Magnetic moments of LiVSiO4 (Cmcm)

The starting structure is Materials Project mp-753702.

Method
VASP relaxed the atoms and the lattice in PBE+U, with PBE PAW potentials (Li_sv, O, Si, V_pv), a 520 eV cutoff, Gaussian smearing of 0.05 eV, U = 3.25 eV on V d and 4×4×3 k-points along the computed cell's own vectors. r2SCAN was run once at that geometry, with no U, from the same starting spins. The spins are collinear and spin–orbit coupling is left out, so no moment has an orbital part. An atom's moment is the part within a sphere round it, so the atoms' moments needn't add up to the cell's. In a test, such moments on V to Ni lay typically 0.2 to 0.4 μB from measured ordered moments. In a test, a search of spin orders like the one below ended with antiparallel spins for three in four known antiferromagnets, and with parallel ones for seven in eight ferromagnets.

Computing times, on virtual CPUs of a shared server
Method | k-points | Work | Runs | Total CPU time
PBE+U (VASP) | 4×4×3 | 1 cell of 28 atoms, relaxed | 8 | 3.1 h
r2SCAN (VASP) | 4×4×3 | 1 cell of 28 atoms, fixed geometry | 1 | 40 min
A total includes any relaxation, mostly from another method's geometry, and further runs for band edges, spin states, other properties or references, whose cells and meshes can differ.

The PBE+U formation energy is against the pure elements, each relaxed by the same method but with no U on V. It includes the fitted corrections of Wang et al. (2021) that the Materials Project uses: −0.687 eV for each O and −1.700 eV for each V. In a test on known compounds, such values lay typically 0.05 eV per atom from measured enthalpies, and over 0.18 in one case of ten. It doesn't show whether the crystal is stable against other compounds.

Structure
The crystal is orthorhombic (Cmcm). Its 28-atom cell in JSON:
{"lattice_angstrom": [[5.5171, 0.0, 0.0], [0.0, 0.0, 6.2019], [0.0, -8.2852, 0.0]], "species": ["Li", "Li", "Li", "Li", "O", "O", "O", "O", "O", "O", "O", "O", "O", "O", "O", "O", "O", "O", "O", "O", "Si", "Si", "Si", "Si", "V", "V", "V", "V"], "fractional": [[0.5, 0.25, 0.1688], [0.5, 0.75, 0.8312], [0.0, 0.25, 0.6688], [0.0, 0.75, 0.3312], [0.2607, 0.25, 0.9735], [0.2607, 0.75, 0.0265], [0.7393, 0.75, 0.0265], [0.7393, 0.25, 0.9735], [0.5, 0.0339, 0.7372], [0.5, 0.5339, 0.2628], [0.5, 0.4661, 0.7372], [0.5, 0.9661, 0.2628], [0.7607, 0.25, 0.4735], [0.7607, 0.75, 0.5265], [0.2393, 0.75, 0.5265], [0.2393, 0.25, 0.4735], [0.0, 0.0339, 0.2372], [0.0, 0.5339, 0.7628], [0.0, 0.4661, 0.2372], [0.0, 0.9661, 0.7628], [0.5, 0.75, 0.1516], [0.5, 0.25, 0.8484], [0.0, 0.75, 0.6516], [0.0, 0.25, 0.3484], [0.0, 0.0, 0.0], [0.0, 0.5, 0.0], [0.5, 0.0, 0.5], [0.5, 0.5, 0.5]]}

Spin moments in μB, in the same order of atoms:
PBE+U: 0.00 0.00 0.00 0.00 0.00 0.00 0.00 0.00 0.01 −0.01 −0.01 0.01 0.00 0.00 0.00 0.00 −0.01 0.01 0.01 −0.01 0.00 0.00 0.00 0.00 1.90 −1.90 −1.90 1.90
r2SCAN: 0.00 0.00 0.00 0.00 0.00 0.00 0.00 0.00 0.02 −0.02 −0.02 0.02 0.00 0.00 0.00 0.00 −0.02 0.02 0.02 −0.02 0.00 0.00 0.00 0.00 1.85 −1.85 −1.85 1.85

Results
Property | Method and value
Net spin moment of the 28-atom cell | PBE+U gives 0.00 μB, r2SCAN gives 0.00 μB
Formation energy | PBE+U gives −2.848 eV/atom
Volume | PBE+U gives 10.12 Å³ per atom

In PBE+U the state given has antiparallel spins that cancel, and a gap at the computed k-points. Its spins started with sizes of 3 μB on V. The cell was doubled to hold this order. The crystal was first relaxed from a start with parallel spins, and two other patterns of signs were then tried at that geometry. The lower lay 30 meV per atom of V below the first state, so it was relaxed in its turn and is the one given. The first had parallel spins, with a net moment of 8.00 μB for this cell. An order that wasn't tried may lie lower. The relaxation kept the symmetry of the atoms and their starting spins. Any distortions of under 0.02 Å were then averaged out.